Relaxed structures: Hf3ZrO8

The amount of N in Hf3ZrO8 was varied, by putting it in place of one O atom (site 3 of 6) in cells of 48, 24 and 12 atoms. In each cell the atoms and the lattice relaxed.

Hf3ZrO8 (Pmm2), relaxed in PBEsol (our DFT code):
{"group": "Pmm2", "cell": {"a": 3.572, "b": 7.142, "c": 5.169}, "sites": [["Hf", "1b", 0, 0.5, 0.9992], ["Hf", "2h", 0.5, 0.2505, 0.5], ["O", "1c", 0.5, 0, 0.3007], ["O", "1c", 0.5, 0, 0.7982], ["O", "1d", 0.5, 0.5, 0.2996], ["O", "1d", 0.5, 0.5, 0.7999], ["O", "2g", 0, 0.2509, 0.201], ["O", "2g", 0, 0.2515, 0.6999], ["Zr", "1a", 0, 0, 0.0007]]}

N substituting for O (site 3 of 6) in Hf3ZrO8 (Pmm2), 3.12% N, spin-polarized, relaxed in PBEsol (our DFT code):
{"group": "Fmm2", "cell": {"a": 14.3, "b": 14.309, "c": 10.345}, "sites": [["Hf", "8c", 0, 0.1255, 0.1254], ["Hf", "8c", 0, 0.1262, 0.625], ["Hf", "16e", 0.1251, 0.2498, 0.8744], ["Hf", "16e", 0.2493, 0.1251, 0.125], ["N", "4a", 0, 0, 0.0229], ["O", "4a", 0, 0, 0.2758], ["O", "4a", 0, 0, 0.5262], ["O", "4a", 0, 0, 0.7715], ["O", "8b", 0.25, 0.25, 0.0252], ["O", "8b", 0.25, 0.25, 0.2752], ["O", "8c", 0, 0.246, 0.7758], ["O", "8c", 0, 0.2489, 0.0242], ["O", "8d", 0.2472, 0, 0.5255], ["O", "8d", 0.2481, 0, 0.2735], ["O", "16e", 0.1238, 0.1262, 0.4755], ["O", "16e", 0.1244, 0.1275, 0.2257], ["O", "16e", 0.1255, 0.1245, 0.7246], ["O", "16e", 0.1285, 0.1249, 0.9755], ["Zr", "8d", 0.1249, 0, 0.3776], ["Zr", "8d", 0.1249, 0, 0.8731]]}

N substituting for O (site 3 of 6) in Hf3ZrO8 (Pmm2), 6.25% N, spin-polarized, relaxed in PBEsol (our DFT code):
24
Lattice="-3.5728 0 -5.1308 3.5728 0 -5.1308 0 -7.2369 0" pbc="T T T"
Zr -0.026 0 -10.211
O -0.047 -5.398 -9.241
O -0.047 -1.839 -9.241
O -0.001 -5.414 -6.669
O -0.001 -1.823 -6.669
O -1.786 -3.618 -6.201
O 1.786 -3.618 -6.19
O 1.786 0 -6.191
O -1.786 0 -6.046
Hf 0.006 -3.618 -5.158
Zr 0.026 0 -5.08
O 0.047 -5.398 -4.11
O 0.047 -1.839 -4.11
O -1.786 -3.618 -3.655
O 1.786 -3.618 -3.616
N -1.786 0 -3.536
O 1.786 0 -3.534
Hf -1.786 -5.387 -2.588
Hf 1.786 -5.386 -2.569
Hf 1.786 -1.851 -2.569
Hf -1.786 -1.849 -2.588
O 0.001 -5.414 -1.538
O 0.001 -1.823 -1.538
Hf -0.006 -3.618 -0.028

N substituting for O (site 3 of 6) in Hf3ZrO8 (Pmm2), 12.5% N, spin-polarized, relaxed in PBEsol (our DFT code):
12
Lattice="-3.571 0 0 0 0 -5.106 0 -7.31 0" pbc="T T T"
Zr 0 0 -5.022
O 0 -5.438 -4.091
O 0 -1.872 -4.091
O -1.785 -3.655 -3.64
N -1.785 0 -3.498
Hf -1.785 -5.421 -2.573
Hf -1.785 -1.889 -2.573
O 0 -5.455 -1.524
O 0 -1.855 -1.524
O -1.785 -3.655 -1.077
O -1.785 0 -0.983
Hf 0 -3.655 -0.043

N substituting for O (site 3 of 6) in Hf3ZrO8 (Pmm2), 12.5% N, spin-polarized, relaxed in r2SCAN (VASP):
12
Lattice="-3.5611 0 0 0 0 -5.1396 0 -7.3566 0" pbc="T T T"
Zr 0 0 -5.048
O 0 -5.462 -4.149
O 0 -1.894 -4.149
O -1.781 -3.678 -3.665
N -1.781 0 -3.429
Hf -1.781 -5.426 -2.598
Hf -1.781 -1.931 -2.598
O 0 -5.467 -1.568
O 0 -1.89 -1.568
O -1.781 -3.678 -1.082
O -1.781 0 -0.93
Hf 0 -3.678 -0.054
